Relaxed structures: In3GaSe2S2

One point defect at a time was put into In3GaSe2S2: S vacancy (next to 3 In); S-on-Se antisite (site 2 of 2). The perfect cell has 32 atoms. Its lattice was held, and the atoms relaxed.

A neutral S vacancy (next to 3 In) in In3GaSe2S2 (P3m1), 32-atom cell, relaxed in PBE+D3(BJ) (VASP):
{"group": "P3m1", "cell": {"a": 7.758, "c": 16.334}, "sites": [["Ga", "1c", "2/3", "1/3", 0.3369], ["Ga", "3d", 0.167, 0.334, 0.3351], ["In", "1a", 0, 0, 0.6701], ["In", "1a", 0, 0, 0.8404], ["In", "1c", "2/3", "1/3", 0.176], ["In", "3d", 0.1667, 0.3334, 0.1738], ["In", "3d", 0.5035, 0.007, 0.6689], ["In", "3d", 0.5165, 0.033, 0.8428], ["S", "1a", 0, 0, 0.3937], ["S", "3d", 0.0011, 0.5005, 0.3947], ["S", "3d", 0.1685, 0.3369, 0.9092], ["Se", "1a", 0, 0, 0.0904], ["Se", "1c", "2/3", "1/3", 0.5792], ["Se", "3d", 0.167, 0.3339, 0.5865], ["Se", "3d", 0.5011, 0.0023, 0.0902]]}

A neutral S-on-Se antisite (site 2 of 2) in In3GaSe2S2 (P3m1), 32-atom cell, relaxed in PBE+D3(BJ) (VASP):
{"group": "P3m1", "cell": {"a": 7.758, "c": 16.334}, "sites": [["Ga", "1c", "2/3", "1/3", 0.3372], ["Ga", "3d", 0.1665, 0.3329, 0.3366], ["In", "1a", 0, 0, 0.6669], ["In", "1a", 0, 0, 0.8378], ["In", "1c", "2/3", "1/3", 0.1764], ["In", "3d", 0.0003, 0.5002, 0.6665], ["In", "3d", 0.0005, 0.5002, 0.8374], ["In", "3d", 0.1654, 0.3308, 0.1754], ["S", "1a", 0, 0, 0.1026], ["S", "1a", 0, 0, 0.3959], ["S", "1c", "2/3", "1/3", 0.9098], ["S", "3d", 0.0003, 0.5002, 0.3956], ["S", "3d", 0.1666, 0.3333, 0.9105], ["Se", "1c", "2/3", "1/3", 0.5828], ["Se", "3d", 0.1665, 0.3331, 0.5827], ["Se", "3d", 0.5002, 0.0005, 0.0922]]}
